Relaxed structures: KAuCl4

Films of KAuCl4 with (100) faces were cut to different thicknesses. Each has the bulk's composition, and bare surfaces. Indices refer to the conventional cell of the ordered crystal (I4/mcm). The in-plane lattice was held at the bulk's, and all atoms relaxed.

The (100) surface of KAuCl4 (I4/mcm), 3.5 Å film, relaxed in LDA (GPAW):
12
Lattice="12.3492 0 0 0 7.0821 0 0 0 15.3401" pbc="T T F"
Cl 4.571 1.16 6.527
Cl 7.779 1.16 6.527
Cl 1.604 5.922 6.527
Cl 10.745 5.922 6.527
Au 0 0 7.67
Au 6.175 0 7.67
K 3.087 3.541 7.67
K 9.262 3.541 7.67
Cl 1.604 1.16 8.813
Cl 10.745 1.16 8.813
Cl 4.571 5.922 8.813
Cl 7.779 5.922 8.813

The (100) surface of KAuCl4 (I4/mcm), 7.1 Å film, relaxed in LDA (GPAW):
24
Lattice="12.3492 0 0 0 7.0821 0 0 0 18.8806" pbc="T T F"
Cl 4.57 1.078 6.522
Cl 7.78 1.078 6.522
Cl 1.605 6.004 6.522
Cl 10.744 6.004 6.522
K 3.087 3.541 7.617
K 9.262 3.541 7.617
Au 0 0 7.733
Au 6.175 0 7.733
Cl 1.592 1.197 8.885
Cl 10.758 1.197 8.885
Cl 4.583 5.886 8.885
Cl 7.766 5.886 8.885
Cl 4.583 2.345 9.995
Cl 7.766 2.345 9.995
Cl 1.592 4.738 9.995
Cl 10.758 4.738 9.995
Au 0 3.541 11.147
Au 6.175 3.542 11.147
K 3.087 0 11.264
K 9.262 0 11.264
Cl 1.605 2.463 12.359
Cl 10.744 2.463 12.359
Cl 4.57 4.619 12.359
Cl 7.78 4.619 12.359

The (100) surface of KAuCl4 (I4/mcm), 10.6 Å film, relaxed in LDA (GPAW):
36
Lattice="12.3492 0 0 0 7.0821 0 0 0 22.4212" pbc="T T F"
Cl 4.569 1.086 6.521
Cl 7.78 1.086 6.521
Cl 1.605 5.996 6.521
Cl 10.744 5.996 6.521
K 3.087 3.541 7.608
K 9.262 3.541 7.608
Au 0 0.004 7.72
Au 6.175 7.078 7.72
Cl 1.588 1.212 8.861
Cl 10.761 1.212 8.861
Cl 4.587 5.87 8.861
Cl 7.763 5.87 8.861
Cl 4.586 2.39 10.019
Cl 7.763 2.39 10.019
Cl 1.589 4.692 10.019
Cl 10.761 4.692 10.019
K 3.087 0 11.211
K 9.262 0 11.211
Au 0 3.541 11.211
Au 6.175 3.541 11.211
Cl 1.589 2.39 12.402
Cl 10.761 2.39 12.402
Cl 4.586 4.692 12.402
Cl 7.763 4.692 12.402
Cl 4.587 1.212 13.561
Cl 7.763 1.212 13.561
Cl 1.588 5.87 13.561
Cl 10.761 5.87 13.561
Au 6.175 0.004 14.701
Au 0 7.078 14.701
K 3.087 3.541 14.813
K 9.262 3.541 14.813
Cl 1.605 1.086 15.9
Cl 10.744 1.086 15.9
Cl 4.569 5.996 15.9
Cl 7.78 5.996 15.9
